Relaxed structures: Li2TaNbO6

A uniaxial stress strained Li2TaNbO6 along [0001]. Positive strain is tensile. The atoms and the rest of the lattice relaxed, so that the only stress is the imposed one.

Li2TaNbO6 (R3), -0.75% uniaxial strain along [0001], relaxed in PBEsol (VASP):
{"group": "R3", "cell": {"a": 5.149, "c": 13.69}, "sites": [["Li", "3a", 0, 0, 0.2185], ["Li", "3a", 0, 0, 0.7155], ["Nb", "3a", 0, 0, 0.4992], ["O", "9b", 0.0103, 0.629, 0.7651], ["O", "9b", 0.0115, 0.3808, 0.2651], ["Ta", "3a", 0, 0, 0.9998]]}

Li2TaNbO6 (R3), -1.5% uniaxial strain along [0001], relaxed in PBEsol (VASP):
{"group": "R3", "cell": {"a": 5.16, "c": 13.587}, "sites": [["Li", "3a", 0, 0, 0.2839], ["Li", "3a", 0, 0, 0.781], ["Nb", "3a", 0, 0, 0.5009], ["O", "9b", 0.0476, 0.345, 0.0684], ["O", "9b", 0.048, 0.7041, 0.5684], ["Ta", "3a", 0, 0, 0.0004]]}

Li2TaNbO6 (R3), -2.25% uniaxial strain along [0001], relaxed in PBEsol (VASP):
{"group": "R3", "cell": {"a": 5.172, "c": 13.483}, "sites": [["Li", "3a", 0, 0, 0.2195], ["Li", "3a", 0, 0, 0.7167], ["Nb", "3a", 0, 0, 0.4989], ["O", "9b", 0.0107, 0.6293, 0.7648], ["O", "9b", 0.0118, 0.381, 0.2648], ["Ta", "3a", 0, 0, 0.9995]]}

Li2TaNbO6 (R3), -2.25% uniaxial strain along [0001], other dimensions held, relaxed in PBEsol (VASP):
{"group": "R3", "cell": {"a": 5.138, "c": 13.483}, "sites": [["Li", "3a", 0, 0, 0.2188], ["Li", "3a", 0, 0, 0.7161], ["Nb", "3a", 0, 0, 0.499], ["O", "9b", 0.0114, 0.6328, 0.7651], ["O", "9b", 0.0126, 0.3784, 0.265], ["Ta", "3a", 0, 0, 0.9996]]}
